Relaxed structures: In5GaSe6

Sheets with different numbers of (001) layers were taken from layered In5GaSe6, stacked as in the bulk. Indices refer to the conventional cell of the ordered crystal (Cm). On the hexagonal axes of the simpler crystal in which Ga and In aren't told apart, (001) is of the type {0001}. Each sheet stands free in vacuum, and its atoms and in-plane lattice relaxed.

In5GaSe6 (Cm), relaxed in PBE+D3(BJ) (VASP):
{"group": "Cm", "cell": {"a": 6.92, "b": 11.981, "c": 8.558, "beta": 105.57}, "sites": [["Ga", "2a", 0.0001, 0, 0.0033], ["In", "2a", 0.3929, 0.5, 0.6818], ["In", "4b", 0.388, 0.1672, 0.6615], ["In", "4b", 0.4998, 0.1671, 0.9987], ["Se", "2a", 0.1638, 0, 0.5119], ["Se", "2a", 0.364, 0, 0.1476], ["Se", "4b", 0.1735, 0.3369, 0.5087], ["Se", "4b", 0.3917, 0.3422, 0.1492]]}

A sheet of In5GaSe6 (Cm), 1 layer, relaxed in PBE+D3(BJ) (VASP):
12
Lattice="6.9004 -0.0011 0 -3.4494 5.9763 0 0 0 18.2715" pbc="T T F"
Se 2.179 0.001 6.487
Se -1.088 1.887 6.487
Se 2.362 4.091 6.487
Ga 0.001 0.001 7.692
In 3.451 1.993 7.74
In 0.001 3.985 7.74
In 0.001 0.001 10.346
In 3.451 1.993 10.523
In 0.001 3.985 10.523
Se 2.247 0.001 11.781
Se -1.122 1.947 11.781
Se 2.328 4.031 11.781

A sheet of In5GaSe6 (Cm), 2 layers, relaxed in PBE+D3(BJ) (VASP):
24
Lattice="6.9073 -0.0006 0 -3.4525 5.9826 0 0 0 26.49" pbc="T T F"
Se 2.183 0.005 6.464
Se -1.087 1.893 6.464
Se 2.367 4.098 6.481
Ga 0.006 0.01 7.67
In 3.46 1.992 7.721
In -0.004 3.993 7.721
In 0.006 0.011 10.322
In 3.46 1.991 10.501
In -0.005 3.992 10.501
Se 2.332 4.038 11.732
Se 2.252 0.004 11.759
Se -1.122 1.952 11.759
Se 1.217 2.107 14.735
Se 4.486 3.992 14.737
Se 1.215 5.881 14.737
Ga 2.306 3.993 15.939
In 2.305 0.005 15.98
In -1.147 1.999 15.98
In 2.307 3.995 18.589
In 2.305 0.007 18.759
In -1.146 2 18.759
Se 1.181 2.046 20.018
Se 4.558 3.994 20.017
Se 1.181 5.944 20.017
